Relaxed structures: SnGe

In SnGe, every Sn atom was replaced by Ti or Pb. Each began in the structure of SnGe, and the atoms and the lattice relaxed within its symmetry.

SnGe (Imm2), relaxed in HSEsol (our DFT code):
{"group": "Imm2", "cell": {"a": 4.28, "b": 14.068, "c": 7.416}, "sites": [["Ge", "4d", 0, 0.3407, 0.3448], ["Ge", "4d", 0, 0.4101, 0.6505], ["Sn", "4d", 0, 0.0977, 0.6821], ["Sn", "4d", 0, 0.1531, 0.3226]]}

SnGe (Imm2), relaxed in LDA (CP2K):
{"group": "Imm2", "cell": {"a": 4.244, "b": 13.953, "c": 7.347}, "sites": [["Ge", "4d", 0, 0.341, 0.3445], ["Ge", "4d", 0, 0.4099, 0.651], ["Sn", "4d", 0, 0.0974, 0.6814], ["Sn", "4d", 0, 0.1533, 0.3232]]}

TiGe (Immm), unstable to distortion according to a learned potential, relaxed in r2SCAN (our DFT code):
{"group": "Immm", "cell": {"a": 4.076, "b": 5.847, "c": 11.907}, "sites": [["Ge", "8l", 0, 0.2148, 0.3859], ["Ti", "4i", 0, 0, 0.1174], ["Ti", "4j", 0, 0.5, 0.2127]]}

TiGe (Immm), unstable to distortion according to a learned potential, relaxed in PBEsol (our DFT code):
{"group": "Immm", "cell": {"a": 4.033, "b": 5.817, "c": 11.789}, "sites": [["Ge", "8l", 0, 0.2854, 0.3868], ["Ti", "4i", 0, 0, 0.2149], ["Ti", "4j", 0, 0.5, 0.1153]]}

TiGe (Immm), unstable to distortion according to a learned potential, relaxed in HSE06 (our DFT code):
{"group": "Immm", "cell": {"a": 4.1, "b": 5.81, "c": 11.828}, "sites": [["Ge", "8l", 0, 0.2172, 0.3853], ["Ti", "4i", 0, 0, 0.1196], ["Ti", "4j", 0, 0.5, 0.2098]]}

TiGe (Immm), unstable to distortion according to a learned potential, relaxed in HSEsol (our DFT code):
{"group": "Immm", "cell": {"a": 4.048, "b": 5.771, "c": 11.735}, "sites": [["Ge", "8l", 0, 0.2836, 0.3857], ["Ti", "4i", 0, 0, 0.2113], ["Ti", "4j", 0, 0.5, 0.1188]]}

PbGe (Imm2), relaxed in r2SCAN (our DFT code):
{"group": "Imm2", "cell": {"a": 4.479, "b": 14.591, "c": 7.759}, "sites": [["Ge", "4d", 0, 0.088, 0.6368], ["Ge", "4d", 0, 0.1644, 0.35], ["Pb", "4d", 0, 0.354, 0.3199], ["Pb", "4d", 0, 0.4, 0.6934]]}

PbGe (Imm2), relaxed in PBEsol (our DFT code):
{"group": "Imm2", "cell": {"a": 4.466, "b": 14.481, "c": 7.716}, "sites": [["Ge", "4d", 0, 0.328, 0.3488], ["Ge", "4d", 0, 0.4122, 0.6289], ["Pb", "4d", 0, 0.1008, 0.7011], ["Pb", "4d", 0, 0.1373, 0.3211]]}

PbGe (Imm2), relaxed in HSE06 (our DFT code):
{"group": "Imm2", "cell": {"a": 4.475, "b": 14.571, "c": 7.743}, "sites": [["Ge", "4d", 0, 0.3374, 0.3491], ["Ge", "4d", 0, 0.4115, 0.6403], ["Pb", "4d", 0, 0.0997, 0.6906], ["Pb", "4d", 0, 0.1481, 0.32]]}

PbGe (Imm2), relaxed in HSEsol (our DFT code):
{"group": "Imm2", "cell": {"a": 4.424, "b": 14.403, "c": 7.648}, "sites": [["Ge", "4d", 0, 0.3369, 0.349], ["Ge", "4d", 0, 0.4115, 0.6403], ["Pb", "4d", 0, 0.0997, 0.6908], ["Pb", "4d", 0, 0.1476, 0.32]]}

PbGe (Imm2), relaxed in LDA (CP2K):
{"group": "Imm2", "cell": {"a": 4.352, "b": 14.216, "c": 7.515}, "sites": [["Ge", "4d", 0, 0.3387, 0.6521], ["Ge", "4d", 0, 0.4112, 0.3563], ["Pb", "4d", 0, 0.0988, 0.3124], ["Pb", "4d", 0, 0.1501, 0.6792]]}

TiGe (Imm2), held on the lattice of SnGe, spin-polarized, relaxed in r2SCAN (our DFT code):
{"group": "Imm2", "cell": {"a": 4.33, "b": 14.207, "c": 7.492}, "sites": [["Ge", "4d", 0, 0.0836, 0.3658], ["Ge", "4d", 0, 0.1967, 0.6521], ["Ti", "4d", 0, 0.258, 0.3232], ["Ti", "4d", 0, 0.3806, 0.6589]]}

TiGe (Imm2), held on the lattice of SnGe, spin-polarized, relaxed in PBEsol (our DFT code):
{"group": "Imm2", "cell": {"a": 4.324, "b": 14.137, "c": 7.477}, "sites": [["Ge", "4d", 0, 0.0836, 0.6411], ["Ge", "4d", 0, 0.2005, 0.3423], ["Ti", "4d", 0, 0.2574, 0.6701], ["Ti", "4d", 0, 0.3831, 0.3465]]}

TiGe (Imm2), held on the lattice of SnGe, spin-polarized, relaxed in HSE06 (our DFT code):
{"group": "Imm2", "cell": {"a": 4.328, "b": 14.207, "c": 7.485}, "sites": [["Ge", "4d", 0, 0.0832, 0.6285], ["Ge", "4d", 0, 0.1993, 0.3538], ["Ti", "4d", 0, 0.2568, 0.6833], ["Ti", "4d", 0, 0.3811, 0.3344]]}

TiGe (Imm2), held on the lattice of SnGe, spin-polarized, relaxed in HSEsol (our DFT code):
{"group": "Imm2", "cell": {"a": 4.286, "b": 14.066, "c": 7.41}, "sites": [["Ge", "4d", 0, 0.3024, 0.3516], ["Ge", "4d", 0, 0.4166, 0.6295], ["Ti", "4d", 0, 0.1198, 0.3372], ["Ti", "4d", 0, 0.2436, 0.6818]]}
